Relaxed structures: Ti2Ni3

In Ti2Ni3, a fraction x of the Ni atoms was replaced by Pd. Every composition used one cell of 5 atoms with 3 of these sites, and the atoms and the lattice relaxed.

Ti2Ni3 (C2/m), relaxed in PBEsol (our DFT code):
{"group": "C2/m", "cell": {"a": 8.149, "b": 3.604, "c": 5.774, "beta": 133.38}, "sites": [["Ni", "2a", 0, 0, 0], ["Ni", "4i", 0.1965, 0, 0.5983], ["Ti", "4i", 0.0755, 0.5, 0.7936]]}

Ti2Ni3 (C2/m), relaxed in SOGGA11 (VASP):
{"group": "C2/m", "cell": {"a": 8.431, "b": 3.671, "c": 6.037, "beta": 132.63}, "sites": [["Ni", "2a", 0, 0, 0], ["Ni", "4i", 0.1965, 0, 0.6023], ["Ti", "4i", 0.0756, 0.5, 0.7916]]}

Ti2Ni3 (C2/m), relaxed in r2SCAN-L (VASP):
{"group": "C2/m", "cell": {"a": 8.23, "b": 3.558, "c": 5.905, "beta": 132.71}, "sites": [["Ni", "2a", 0, 0, 0], ["Ni", "4i", 0.1966, 0, 0.6], ["Ti", "4i", 0.0756, 0.5, 0.7911]]}

Ti2Ni2Pd (C2/m), relaxed in SOGGA11 (VASP):
{"group": "C2/m", "cell": {"a": 8.62, "b": 3.615, "c": 6.318, "beta": 132.77}, "sites": [["Ni", "4i", 0.0964, 0.5, 0.4046], ["Pd", "2a", 0, 0, 0], ["Ti", "4i", 0.2042, 0, 0.7808]]}

Ti2Ni2Pd (C2/m), relaxed in r2SCAN (our DFT code) (doubtful: it relaxed to a cell whose proportions differ from the given one's by over 8%):
{"group": "C2/m", "cell": {"a": 8.493, "b": 3.429, "c": 6.225, "beta": 131.77}, "sites": [["Ni", "4i", 0.0993, 0.5, 0.4098], ["Pd", "2a", 0, 0, 0], ["Ti", "4i", 0.1985, 0, 0.7741]]}

Ti2NiPd2 (Cm), relaxed in r2SCAN (our DFT code) (doubtful: it relaxed to a cell whose proportions differ from the given one's by over 8%):
{"group": "Cm", "cell": {"a": 8.719, "b": 3.503, "c": 6.409, "beta": 132.5}, "sites": [["Ni", "2a", 0.3097, 0.5, 0.3967], ["Pd", "2a", 0.0111, 0, 0.0152], ["Pd", "2a", 0.1944, 0, 0.5964], ["Ti", "2a", 0.071, 0.5, 0.7775], ["Ti", "2a", 0.4139, 0, 0.2142]]}

Ti2Pd3 (C2/m), relaxed in PBEsol (our DFT code):
{"group": "C2/m", "cell": {"a": 8.699, "b": 3.82, "c": 6.117, "beta": 132.85}, "sites": [["Pd", "2a", 0, 0, 0], ["Pd", "4i", 0.1982, 0, 0.6101], ["Ti", "4i", 0.0781, 0.5, 0.7915]]}
